Relaxed structures: BaCu2Sb2Se6

In BaCu2Sb2Se6, one Se atom in 18 (next to 1 Cu and 2 Sb) was replaced by As, Br or Bi. All runs used one cell of 33 atoms, in which the atoms and the lattice relaxed.

BaCu2Sb2Se6 (P-1), relaxed in r2SCAN:
{"group": "P-1", "cell": {"a": 6.13, "b": 7.373, "c": 8.775, "alpha": 77.0, "beta": 73.06, "gamma": 69.78}, "sites": [["Ba", "1a", 0, 0, 0], ["Cu", "2i", 0.4549, 0.1723, 0.675], ["Sb", "2i", 0.1264, 0.2199, 0.4492], ["Se", "2i", 0.0445, 0.3635, 0.7119], ["Se", "2i", 0.2667, 0.8287, 0.5842], ["Se", "2i", 0.4149, 0.0811, 0.1217]]}

BaCu2Sb2Se6 (P-1), relaxed in PBEsol:
{"group": "P-1", "cell": {"a": 6.023, "b": 7.336, "c": 8.551, "alpha": 77.24, "beta": 72.8, "gamma": 69.42}, "sites": [["Ba", "1a", 0, 0, 0], ["Cu", "2i", 0.4471, 0.1684, 0.6688], ["Sb", "2i", 0.1254, 0.2213, 0.4476], ["Se", "2i", 0.0347, 0.371, 0.7188], ["Se", "2i", 0.2706, 0.8323, 0.5948], ["Se", "2i", 0.4127, 0.0829, 0.1259]]}

As substituting for Se (next to 1 Cu and 2 Sb) in BaCu2Sb2Se6 (P-1), 1 in 18, relaxed in r2SCAN:
33
Lattice="-0.0416 -5.8335 8.248 8.7549 6.9604 -0.0085 -0.9815 7.9993 8.1974" pbc="T T T"
Cu 6.494 5.739 2.882
Se -0.112 1.651 3.363
Sb 2.5 2.061 3.704
Sb 0.084 -0.944 4.471
Sb 2.725 6.033 4.493
Se 2.719 -0.51 4.821
As 5.34 6.384 4.83
Cu 7.535 8.985 5.446
Cu 4.954 2.153 5.569
Se 5.601 10.326 5.848
Se 0.374 -3.571 5.893
Se 2.953 3.378 5.916
Se 8.237 7.445 7.113
Se 5.687 0.563 7.179
Se 2.042 7.372 7.157
Ba 5.157 8.016 8.127
Ba 2.542 1.039 8.188
Ba -0.04 -5.699 8.342
Se -0.531 1.77 9.224
Se 2.122 8.741 9.213
Se 5.585 1.394 9.474
Se 4.709 5.837 10.506
Se 7.554 12.671 10.462
Se 2.053 -1.145 10.577
Cu 0.112 0.191 10.86
Cu 2.787 7.179 10.873
Se 2.399 2.775 11.625
Se 5.031 9.766 11.668
Sb 7.658 9.974 11.939
Sb 5.028 3.012 12.002
Sb 5.206 7.064 12.714
Se 7.824 7.437 13.01
Cu 1.337 3.101 13.748

As substituting for Se (next to 1 Cu and 2 Sb) in BaCu2Sb2Se6 (P-1), 1 in 18, relaxed in PBEsol:
33
Lattice="-0.0784 -5.7961 8.0914 8.6654 6.9485 -0.0247 -0.8493 7.8126 7.9511" pbc="T T T"
Ba 8.656 6.992 0.022
Cu 6.556 5.595 2.823
Se -0.138 1.592 3.208
Sb 2.489 2.031 3.609
Sb 2.781 5.956 4.336
Sb 0.114 -0.948 4.409
As 5.408 6.331 4.73
Se 2.755 -0.506 4.807
Cu 7.388 8.897 5.233
Cu 4.807 2.183 5.397
Se 5.508 10.26 5.715
Se 2.859 3.428 5.818
Se 0.29 -3.478 5.869
Se 2.129 7.215 6.877
Se 8.17 7.399 6.886
Se 5.59 0.599 6.965
Ba 5.159 7.951 7.943
Ba 2.518 1.05 8.006
Se 2.161 8.546 8.996
Se -0.487 1.668 9.077
Se 5.513 1.254 9.335
Se 7.742 12.396 10.135
Se 4.789 5.659 10.171
Se 2.128 -1.239 10.263
Cu 2.902 7.001 10.61
Cu 0.244 0.102 10.681
Se 2.357 2.713 11.241
Se 5.017 9.639 11.272
Sb 7.667 9.848 11.633
Sb 4.997 2.981 11.667
Sb 5.222 6.957 12.385
Se 7.851 7.323 12.775
Cu 1.329 2.991 13.368

Br substituting for Se (next to 1 Cu and 2 Sb) in BaCu2Sb2Se6 (P-1), 1 in 18, relaxed in r2SCAN:
33
Lattice="-0.2031 -5.7295 8.2164 8.8793 7.269 0.1333 -0.6774 8.1139 8.3796" pbc="T T T"
Cu 6.616 6.313 2.651
Se -0.094 1.822 3.586
Sb 2.521 2.098 3.885
Sb 0.079 -0.794 4.623
Sb 2.81 6.11 4.697
Br 5.57 6.189 4.899
Se 2.674 -0.536 4.95
Cu 4.976 2.203 5.559
Se 0.248 -3.484 5.822
Cu 7.76 9.367 5.886
Se 5.869 10.733 6.049
Se 2.958 3.401 6.087
Se 5.735 0.463 7.006
Se 2.546 7.709 7.433
Se 8.316 7.736 7.497
Ba 2.655 1.002 8.184
Ba 5.405 8.746 8.778
Se -0.331 1.829 9.407
Se 5.542 2.203 9.46
Se 2.25 8.97 9.529
Se 4.397 5.824 10.175
Se 2.274 -0.983 10.749
Se 7.989 13.292 10.874
Cu 2.859 7.291 11.115
Cu 0.364 0.386 11.183
Sb 4.948 3.754 11.539
Se 2.458 2.884 11.743
Se 5.311 10.453 11.788
Sb 7.863 10.656 12.105
Sb 5.655 7.379 13.141
Se -0.668 0.785 13.301
Cu 1.571 3.363 13.929
Ba 7.976 9.676 16.633

Br substituting for Se (next to 1 Cu and 2 Sb) in BaCu2Sb2Se6 (P-1), 1 in 18, relaxed in PBEsol:
33
Lattice="-0.317 -5.6735 8.0971 8.7658 7.2139 0.0165 -0.6312 7.8761 8.158" pbc="T T T"
Cu 6.539 6.259 2.528
Se -0.187 1.748 3.323
Sb 2.439 2.097 3.723
Sb 0.047 -0.829 4.484
Sb 2.681 6.044 4.518
Br 5.517 6.102 4.748
Se 2.655 -0.525 4.898
Cu 4.785 2.148 5.41
Cu 7.475 9.268 5.436
Se 0.103 -3.403 5.809
Se 2.82 3.402 5.928
Se 5.618 10.623 5.94
Se 5.573 0.533 6.95
Se 8.2 7.707 7.069
Se 2.481 7.355 7.215
Ba 2.553 1.005 8.01
Ba 8.414 1.632 8.113
Ba 5.32 8.492 8.369
Se -0.386 1.842 9.131
Se 5.372 2.19 9.187
Se 2.282 8.613 9.341
Se 4.824 5.715 10.173
Se 2.124 -1.073 10.424
Se 7.89 12.916 10.432
Cu 0.243 0.321 10.823
Cu 3.081 7.064 10.959
Se 2.316 2.869 11.441
Se 5.165 10.035 11.414
Sb 4.952 3.523 11.569
Sb 7.774 10.332 11.772
Sb 5.386 7.28 12.661
Se -0.687 0.577 13.006
Cu 1.396 3.128 13.636

Bi substituting for Se (next to 1 Cu and 2 Sb) in BaCu2Sb2Se6 (P-1), 1 in 18, relaxed in r2SCAN:
33
Lattice="-0.0718 -5.893 8.1182 8.778 7.1092 0.0182 -0.918 8.1094 8.0993" pbc="T T T"
Cu 6.697 4.876 2.704
Se -0.184 1.584 3.302
Se 6.106 2.641 3.476
Sb 2.398 2.177 3.712
Sb 0.162 -0.995 4.349
Sb 2.504 6.149 4.364
Bi 5.468 6.288 4.715
Se 2.701 -0.414 4.862
Cu 7.362 9.038 5.356
Cu 4.901 2.379 5.516
Se 5.469 10.5 5.625
Se 0.63 -3.587 5.865
Se 2.789 3.46 5.919
Se 5.64 0.685 6.992
Se 7.995 7.621 7.141
Se 2.344 7.598 7.154
Ba 2.526 0.94 8.032
Ba 8.669 1.207 8.112
Ba 5.173 8.966 8.48
Se -0.425 1.91 9.093
Se 2.043 8.966 9.175
Se 5.524 0.722 9.658
Se 4.841 6.276 10.236
Se -0.564 5.749 10.27
Se 1.811 -1.219 10.39
Cu 0.005 0.267 10.763
Cu 2.881 7.45 10.84
Se 2.481 2.75 11.301
Sb 5.154 3.014 11.429
Sb 7.81 10.297 11.852
Sb 5.189 7.037 12.661
Se 7.751 7.742 12.921
Cu 1.607 3.134 13.525

Bi substituting for Se (next to 1 Cu and 2 Sb) in BaCu2Sb2Se6 (P-1), 1 in 18, relaxed in PBEsol:
33
Lattice="-0.1473 -5.659 7.9509 8.831 7.0796 0.1202 -0.4864 7.6527 7.8471" pbc="T T T"
Cu 6.955 4.873 2.792
Se 8.663 8.619 3.284
Se 6.028 2.697 3.517
Sb 2.451 2.082 3.655
Sb 2.72 5.966 4.054
Sb 0.156 -0.956 4.338
Se 2.81 -0.483 4.868
Bi 5.665 6.086 4.886
Cu 7.39 8.875 5.331
Cu 4.677 2.945 5.415
Se 2.455 3.587 5.797
Se 0.576 -3.453 5.946
Se 3.107 7.219 6.85
Se 5.717 1.384 6.887
Se 8.152 7.455 7.043
Ba 2.656 1.029 7.823
Ba 8.308 14.518 7.958
Ba 5.462 8.807 8.4
Se -0.259 1.768 8.931
Se 2.362 8.318 8.939
Se 5.563 0.749 9.394
Se 2.08 -1.321 9.898
Se 5.374 5.945 9.962
Se -0.007 5.231 10.056
Cu 0.267 0.057 10.482
Cu 3.317 6.914 10.576
Se 2.669 2.851 10.871
Sb 5.325 2.997 11.206
Sb 8.215 9.921 11.791
Sb 5.494 7.023 12.336
Se 8.173 7.338 12.795
Cu 1.988 2.924 13.166
Se 5.332 4.629 13.514
